Relaxed structures: La3Y3Zn3AlGa2

In La3Y3Zn3AlGa2, every Ga atom was replaced by Mg, In, Sn or Tl. Each began in the structure of La3Y3Zn3AlGa2, and the atoms and the lattice relaxed within its symmetry.

La3Y3Zn3AlGa2 (Imm2), relaxed in r2SCAN+SOC (our DFT code):
{"group": "Imm2", "cell": {"a": 5.204, "b": 15.629, "c": 7.361}, "sites": [["Al", "2b", 0, 0.5, 0.7512], ["Ga", "4d", 0, 0.1665, 0.7492], ["La", "2a", 0, 0, 0.9972], ["La", "4d", 0, 0.3313, 0.0012], ["Y", "2a", 0, 0, 0.5036], ["Y", "4d", 0, 0.3328, 0.4984], ["Zn", "2b", 0, 0.5, 0.2479], ["Zn", "4d", 0, 0.1611, 0.2513]]}

La3Y3Zn3AlGa2 (Imm2), relaxed in vdW-DF (SIESTA):
{"group": "Imm2", "cell": {"a": 5.292, "b": 15.864, "c": 7.476}, "sites": [["Al", "2a", 0, 0, 0.2489], ["Ga", "4d", 0, 0.3336, 0.2506], ["La", "2b", 0, 0.5, 0.0015], ["La", "4d", 0, 0.1681, 0.9991], ["Y", "2b", 0, 0.5, 0.4986], ["Y", "4d", 0, 0.1668, 0.5006], ["Zn", "2a", 0, 0, 0.7516], ["Zn", "4d", 0, 0.3365, 0.7494]]}

La3Y3Zn3Mg2Al (Imm2), relaxed in PBEsol (our DFT code):
{"group": "Imm2", "cell": {"a": 5.21, "b": 15.696, "c": 7.382}, "sites": [["Al", "2b", 0, 0.5, 0.747], ["La", "2a", 0, 0, 0.0113], ["La", "4d", 0, 0.3388, 0.9934], ["Mg", "4d", 0, 0.1674, 0.7513], ["Y", "2a", 0, 0, 0.4893], ["Y", "4d", 0, 0.3365, 0.5061], ["Zn", "2b", 0, 0.5, 0.255], ["Zn", "4d", 0, 0.1769, 0.2479]]}

La3Y3Zn3Mg2Al (Imm2), relaxed in HSE06 (our DFT code):
{"group": "Imm2", "cell": {"a": 5.305, "b": 16.009, "c": 7.539}, "sites": [["Al", "2b", 0, 0.5, 0.747], ["La", "2a", 0, 0, 0.01], ["La", "4d", 0, 0.3387, 0.9942], ["Mg", "4d", 0, 0.1681, 0.7515], ["Y", "2a", 0, 0, 0.4896], ["Y", "4d", 0, 0.3363, 0.5062], ["Zn", "2b", 0, 0.5, 0.2548], ["Zn", "4d", 0, 0.1784, 0.2475]]}

La3Y3Zn3AlIn2 (Imm2), relaxed in PBEsol (our DFT code):
{"group": "Imm2", "cell": {"a": 5.238, "b": 15.714, "c": 7.397}, "sites": [["Al", "2b", 0, 0.5, 0.7476], ["In", "4d", 0, 0.1664, 0.751], ["La", "2a", 0, 0, 0.0091], ["La", "4d", 0, 0.3375, 0.9954], ["Y", "2a", 0, 0, 0.4932], ["Y", "4d", 0, 0.3353, 0.5033], ["Zn", "2b", 0, 0.5, 0.2547], ["Zn", "4d", 0, 0.1677, 0.2481]]}

La3Y3Zn3AlIn2 (Imm2), relaxed in HSE06 (our DFT code):
{"group": "Imm2", "cell": {"a": 5.314, "b": 15.957, "c": 7.527}, "sites": [["Al", "2b", 0, 0.5, 0.7473], ["In", "4d", 0, 0.1666, 0.7509], ["La", "2a", 0, 0, 0.0093], ["La", "4d", 0, 0.3377, 0.9952], ["Y", "2a", 0, 0, 0.4941], ["Y", "4d", 0, 0.3353, 0.5028], ["Zn", "2b", 0, 0.5, 0.2548], ["Zn", "4d", 0, 0.1678, 0.2483]]}

La3Y3Zn3AlSn2 (Imm2), relaxed in PBEsol (our DFT code):
{"group": "Imm2", "cell": {"a": 5.223, "b": 15.657, "c": 7.39}, "sites": [["Al", "2a", 0, 0, 0.2537], ["La", "2b", 0, 0.5, 0.992], ["La", "4d", 0, 0.1629, 0.0045], ["Sn", "4d", 0, 0.3334, 0.2487], ["Y", "2b", 0, 0.5, 0.5017], ["Y", "4d", 0, 0.1665, 0.4992], ["Zn", "2a", 0, 0, 0.7442], ["Zn", "4d", 0, 0.3367, 0.7518]]}

La3Y3Zn3AlSn2 (Imm2), relaxed in HSE06 (our DFT code):
{"group": "Imm2", "cell": {"a": 5.297, "b": 15.876, "c": 7.498}, "sites": [["Al", "2b", 0, 0.5, 0.7457], ["La", "2a", 0, 0, 0.0091], ["La", "4d", 0, 0.3375, 0.9949], ["Sn", "4d", 0, "1/6", 0.7517], ["Y", "2a", 0, 0, 0.4994], ["Y", "4d", 0, 0.3331, 0.5002], ["Zn", "2b", 0, 0.5, 0.2559], ["Zn", "4d", 0, 0.1633, 0.2481]]}

La3Y3Zn3AlTl2 (Imm2), relaxed in PBEsol (our DFT code):
{"group": "Imm2", "cell": {"a": 5.248, "b": 15.756, "c": 7.415}, "sites": [["Al", "2b", 0, 0.5, 0.7479], ["La", "2a", 0, 0, 0.01], ["La", "4d", 0, 0.3377, 0.9947], ["Tl", "4d", 0, 0.1661, 0.7508], ["Y", "2a", 0, 0, 0.4924], ["Y", "4d", 0, 0.3359, 0.5037], ["Zn", "2b", 0, 0.5, 0.2542], ["Zn", "4d", 0, 0.1656, 0.2486]]}

La3Y3Zn3AlTl2 (Imm2), relaxed in r2SCAN+SOC (our DFT code):
{"group": "Imm2", "cell": {"a": 5.306, "b": 15.94, "c": 7.517}, "sites": [["Al", "2a", 0, 0, 0.2516], ["La", "2b", 0, 0.5, 0.9906], ["La", "4d", 0, 0.1629, 0.0052], ["Tl", "4d", 0, 0.3339, 0.2496], ["Y", "2b", 0, 0.5, 0.5053], ["Y", "4d", 0, 0.1644, 0.4976], ["Zn", "2a", 0, 0, 0.7461], ["Zn", "4d", 0, 0.3361, 0.7509]]}

La3Y3Zn3AlTl2 (Imm2), relaxed in HISS+SOC (our DFT code):
{"group": "Imm2", "cell": {"a": 5.315, "b": 15.976, "c": 7.535}, "sites": [["Al", "2b", 0, 0.5, 0.7478], ["La", "2a", 0, 0, 0.0104], ["La", "4d", 0, 0.3373, 0.9943], ["Tl", "4d", 0, 0.166, 0.7505], ["Y", "2a", 0, 0, 0.4959], ["Y", "4d", 0, 0.3352, 0.5017], ["Zn", "2b", 0, 0.5, 0.2546], ["Zn", "4d", 0, 0.164, 0.2491]]}

La3Y3Zn3AlTl2 (Imm2), relaxed in HSE06 (our DFT code):
{"group": "Imm2", "cell": {"a": 5.325, "b": 16.0, "c": 7.537}, "sites": [["Al", "2a", 0, 0, 0.2523], ["La", "2b", 0, 0.5, 0.9896], ["La", "4d", 0, 0.1622, 0.0055], ["Tl", "4d", 0, 0.3337, 0.2494], ["Y", "2b", 0, 0.5, 0.5065], ["Y", "4d", 0, 0.1642, 0.497], ["Zn", "2a", 0, 0, 0.7457], ["Zn", "4d", 0, 0.3345, 0.7511]]}

La3Y3Zn3AlTl2 (Imm2), relaxed in vdW-DF (SIESTA):
{"group": "Imm2", "cell": {"a": 5.406, "b": 16.207, "c": 7.648}, "sites": [["Al", "2b", 0, 0.5, 0.7479], ["La", "2a", 0, 0, 0.0127], ["La", "4d", 0, 0.3385, 0.9935], ["Tl", "4d", 0, 0.1662, 0.7509], ["Y", "2a", 0, 0, 0.4917], ["Y", "4d", 0, 0.3364, 0.5041], ["Zn", "2b", 0, 0.5, 0.2555], ["Zn", "4d", 0, 0.168, 0.2476]]}

La3Y3Zn3AlSn2 (Imm2), held on the lattice of La3Y3Zn3AlGa2, relaxed in r2SCAN (our DFT code):
{"group": "Imm2", "cell": {"a": 5.205, "b": 15.633, "c": 7.363}, "sites": [["Al", "2a", 0, 0, 0.2546], ["La", "2b", 0, 0.5, 0.9912], ["La", "4d", 0, 0.1621, 0.005], ["Sn", "4d", 0, 0.3332, 0.2481], ["Y", "2b", 0, 0.5, 0.5017], ["Y", "4d", 0, 0.1668, 0.4991], ["Zn", "2a", 0, 0, 0.7431], ["Zn", "4d", 0, 0.3364, 0.7525]]}

La3Y3Zn3AlSn2 (Imm2), held on the lattice of La3Y3Zn3AlGa2, relaxed in PBEsol (our DFT code):
{"group": "Imm2", "cell": {"a": 5.137, "b": 15.416, "c": 7.258}, "sites": [["Al", "2a", 0, 0, 0.2541], ["La", "2b", 0, 0.5, 0.9915], ["La", "4d", 0, 0.1625, 0.0046], ["Sn", "4d", 0, 0.3334, 0.2483], ["Y", "2b", 0, 0.5, 0.5024], ["Y", "4d", 0, 0.1666, 0.4989], ["Zn", "2a", 0, 0, 0.7433], ["Zn", "4d", 0, 0.3357, 0.7525]]}

La3Y3Zn3AlSn2 (Imm2), held on the lattice of La3Y3Zn3AlGa2, relaxed in HSE06 (our DFT code):
{"group": "Imm2", "cell": {"a": 5.217, "b": 15.671, "c": 7.386}, "sites": [["Al", "2a", 0, 0, 0.2544], ["La", "2b", 0, 0.5, 0.991], ["La", "4d", 0, 0.1624, 0.005], ["Sn", "4d", 0, 0.3334, 0.2481], ["Y", "2b", 0, 0.5, 0.5012], ["Y", "4d", 0, 0.1669, 0.4994], ["Zn", "2a", 0, 0, 0.7436], ["Zn", "4d", 0, 0.336, 0.7525]]}
